Relaxed structures: Ga2Se2Te

In Ga2Se2Te, one Ga atom in 16 was replaced by Pt or Bi. All runs used one cell of 40 atoms, in which the atoms and the lattice relaxed.

Pt substituting for Ga in Ga2Se2Te (I41md), 1 in 16, spin-polarized, relaxed in HSE06:
40
Lattice="7.311 -7.4845 0.0004 7.311 7.4845 -0.0004 0 7.4822 10.8264" pbc="T T T"
Ga 7.311 1.709 0.017
Ga 7.311 -1.535 0.111
Te 3.667 3.772 1.117
Te 10.955 3.772 1.117
Se 7.311 -5.508 2.234
Se 7.311 1.924 2.428
Se 7.311 5.561 2.421
Se 7.311 -1.861 2.506
Ga 5.686 -3.736 2.679
Ga 8.936 -3.736 2.679
Ga 5.66 3.748 2.723
Ga 8.962 3.748 2.723
Te 3.646 -0.035 3.887
Te 10.976 -0.035 3.887
Se 1.86 3.705 5.114
Se 5.463 3.718 5.141
Se 9.159 3.718 5.141
Se 12.762 3.705 5.114
Ga 3.662 2.034 5.423
Ga 10.96 2.034 5.423
Ga 3.655 5.388 5.437
Ga 10.967 5.388 5.437
Te 7.311 -0.11 6.477
Te 7.311 7.545 6.565
Se 3.701 1.797 7.843
Se 10.921 1.797 7.843
Se 3.679 5.63 7.863
Se 10.943 5.63 7.863
Ga 1.985 7.427 8.1
Ga 12.637 7.427 8.1
Ga 5.293 7.492 8.15
Ga 9.329 7.492 8.15
Te 7.311 11.158 9.214
Te 7.311 3.97 9.315
Pt 7.311 1.747 10.474
Se 1.657 7.457 10.516
Se 12.965 7.457 10.516
Se 5.473 7.554 10.578
Se 9.149 7.554 10.578
Ga 7.311 13.139 10.822

Pt substituting for Ga in Ga2Se2Te (I41md), 1 in 16, spin-polarized, relaxed in PBEsol:
40
Lattice="7.1942 -7.3812 0.0122 7.1942 7.3812 -0.0122 0 7.362 10.5989" pbc="T T T"
Ga 7.194 1.689 0.011
Ga 7.194 -1.519 0.094
Te 3.613 3.714 1.009
Te 10.775 3.714 1.009
Se 7.194 -5.498 2.218
Se 7.194 1.855 2.416
Se 7.194 5.526 2.405
Se 7.194 -1.819 2.486
Ga 5.592 -3.703 2.621
Ga 8.797 -3.703 2.621
Ga 5.569 3.697 2.66
Ga 8.82 3.697 2.66
Te 3.608 -0.054 3.752
Te 10.78 -0.054 3.752
Se 1.786 3.63 5.038
Se 12.603 3.63 5.038
Se 5.416 3.662 5.071
Se 8.973 3.662 5.071
Ga 3.609 1.992 5.313
Ga 10.779 1.992 5.313
Ga 3.586 5.3 5.329
Ga 10.802 5.3 5.329
Te 7.194 -0.144 6.278
Te 7.194 7.448 6.351
Se 3.645 1.807 7.725
Se 10.743 1.807 7.725
Se 3.618 5.502 7.745
Se 10.771 5.502 7.745
Ga 1.943 7.327 7.937
Ga 12.445 7.327 7.937
Ga 5.208 7.379 7.974
Ga 9.181 7.379 7.974
Te 7.194 10.981 8.941
Te 7.194 3.915 9.008
Pt 7.194 1.746 10.254
Se 1.664 7.357 10.343
Se 12.724 7.357 10.343
Se 5.34 7.437 10.394
Se 9.049 7.437 10.394
Ga 7.194 12.94 10.581

Pt substituting for Ga in Ga2Se2Te (I41md), 1 in 16, spin-polarized, relaxed in r2SCAN:
40
Lattice="7.2904 -7.4596 0.0036 7.2904 7.4596 -0.0036 0 7.4528 10.7481" pbc="T T T"
Ga 7.29 1.701 0.016
Ga 7.29 -1.538 0.096
Te 3.656 3.749 1.088
Te 10.925 3.749 1.088
Se 7.29 -5.519 2.243
Se 7.29 1.903 2.423
Se 7.29 5.549 2.416
Se 7.29 -1.86 2.486
Ga 5.672 -3.738 2.662
Ga 8.908 -3.738 2.662
Ga 5.646 3.732 2.702
Ga 8.934 3.732 2.702
Te 3.636 -0.032 3.838
Te 10.945 -0.032 3.838
Se 1.844 3.693 5.089
Se 5.457 3.707 5.115
Se 9.124 3.707 5.115
Se 12.736 3.693 5.089
Ga 3.651 2.03 5.386
Ga 10.929 2.03 5.386
Ga 3.644 5.371 5.395
Ga 10.937 5.371 5.395
Te 7.29 -0.1 6.425
Te 7.29 7.52 6.49
Se 3.69 1.804 7.801
Se 10.89 1.804 7.801
Se 3.67 5.602 7.815
Se 10.911 5.602 7.815
Ga 1.982 7.406 8.052
Ga 12.599 7.406 8.052
Ga 5.278 7.468 8.086
Ga 9.303 7.468 8.086
Te 7.29 11.115 9.128
Te 7.29 3.952 9.196
Pt 7.29 1.748 10.394
Se 1.672 7.427 10.461
Se 12.909 7.427 10.461
Se 5.449 7.521 10.509
Se 9.132 7.521 10.509
Ga 7.29 13.098 10.742

Bi substituting for Ga in Ga2Se2Te (I41md), 1 in 16, relaxed in HSE06:
40
Lattice="7.3557 -7.4626 -0.0934 7.3557 7.4626 0.0934 0 7.6006 11.1467" pbc="T T T"
Bi 7.356 -5.75 -0.023
Te 3.606 3.706 1.291
Te 11.105 3.706 1.291
Se 7.356 -1.877 2.377
Se 7.356 1.897 2.448
Se 7.356 5.514 2.4
Ga 5.697 3.71 2.786
Ga 9.015 3.71 2.786
Ga 5.718 -3.674 2.857
Ga 8.993 -3.674 2.857
Se 7.356 9.413 3.013
Te 3.588 0.16 3.985
Te 11.123 0.16 3.985
Se 5.527 3.791 5.212
Se 9.184 3.791 5.212
Se 1.922 3.931 5.354
Se 12.789 3.931 5.354
Ga 3.672 2.182 5.586
Ga 11.039 2.182 5.586
Ga 3.796 5.536 5.586
Ga 10.915 5.536 5.586
Te 7.356 -0.013 6.663
Te 7.356 7.799 6.825
Se 3.758 1.897 7.998
Se 10.953 1.897 7.998
Se 3.806 5.718 8.012
Se 10.905 5.718 8.012
Ga 2.051 7.434 8.307
Ga 12.661 7.434 8.307
Ga 5.347 7.622 8.409
Ga 9.364 7.622 8.409
Te 7.356 4.186 9.28
Te 7.356 11.228 9.524
Se 1.911 7.289 10.729
Se 12.8 7.289 10.729
Se 5.527 7.634 10.842
Se 9.185 7.634 10.842
Ga 7.356 5.978 11.085
Ga 7.356 13.222 11.115
Ga 7.356 9.265 11.16

Bi substituting for Ga in Ga2Se2Te (I41md), 1 in 16, relaxed in PBEsol:
40
Lattice="7.2541 -7.3393 -0.0676 7.2541 7.3393 0.0676 0 7.4398 10.8906" pbc="T T T"
Bi 7.254 -5.582 -0.036
Ga 7.254 1.633 0.014
Te 3.562 3.623 1.181
Te 10.946 3.623 1.181
Se 7.254 -1.883 2.311
Se 7.254 1.79 2.441
Se 7.254 5.442 2.391
Ga 5.619 3.617 2.722
Ga 8.89 3.617 2.722
Ga 5.64 -3.684 2.797
Ga 8.868 -3.684 2.797
Se 7.254 9.132 2.956
Te 3.525 0.151 3.837
Te 10.983 0.151 3.837
Se 5.484 3.712 5.137
Se 9.024 3.712 5.137
Se 1.844 3.858 5.262
Se 12.664 3.858 5.262
Ga 3.736 5.436 5.448
Ga 10.772 5.436 5.448
Ga 3.611 2.135 5.476
Ga 10.897 2.135 5.476
Te 7.254 -0.043 6.48
Te 7.254 7.716 6.587
Se 3.706 1.9 7.881
Se 10.802 1.9 7.881
Se 3.758 5.571 7.868
Se 10.75 5.571 7.868
Ga 2.024 7.303 8.129
Ga 12.485 7.303 8.129
Ga 5.279 7.487 8.207
Ga 9.229 7.487 8.207
Te 7.254 4.118 8.875
Te 7.254 11.012 9.235
Se 1.911 7.171 10.551
Se 12.597 7.171 10.551
Se 5.414 7.463 10.629
Se 9.095 7.463 10.629
Ga 7.254 5.816 10.769
Ga 7.254 12.979 10.861

Bi substituting for Ga in Ga2Se2Te (I41md), 1 in 16, relaxed in r2SCAN:
40
Lattice="7.3394 -7.4491 -0.0741 7.3394 7.4491 0.0741 0 7.5596 11.0247" pbc="T T T"
Bi 7.339 -5.711 -0.046
Te 3.604 3.695 1.24
Te 11.075 3.695 1.24
Se 7.339 -1.89 2.359
Se 7.339 1.877 2.439
Se 7.339 5.507 2.398
Ga 5.706 -3.689 2.827
Ga 8.973 -3.689 2.827
Ga 5.686 3.695 2.753
Ga 8.993 3.695 2.753
Se 7.339 9.361 2.945
Te 3.597 0.135 3.924
Te 11.081 0.135 3.924
Se 5.518 3.769 5.172
Se 9.161 3.769 5.172
Se 1.904 3.898 5.302
Se 12.775 3.898 5.302
Ga 3.666 2.158 5.53
Ga 11.013 2.158 5.53
Ga 3.776 5.505 5.519
Ga 10.903 5.505 5.519
Te 7.339 -0.005 6.599
Te 7.339 7.771 6.715
Se 3.748 1.887 7.94
Se 10.931 1.887 7.94
Se 3.795 5.684 7.937
Se 10.884 5.684 7.937
Ga 2.049 7.406 8.229
Ga 12.63 7.406 8.229
Ga 5.335 7.592 8.309
Ga 9.344 7.592 8.309
Te 7.339 4.188 9.112
Te 7.339 11.19 9.399
Se 1.918 7.249 10.648
Se 12.761 7.249 10.648
Se 5.507 7.599 10.736
Se 9.171 7.599 10.736
Ga 7.339 5.945 10.949
Ga 7.339 9.224 11.036
Ga 7.339 13.181 10.997
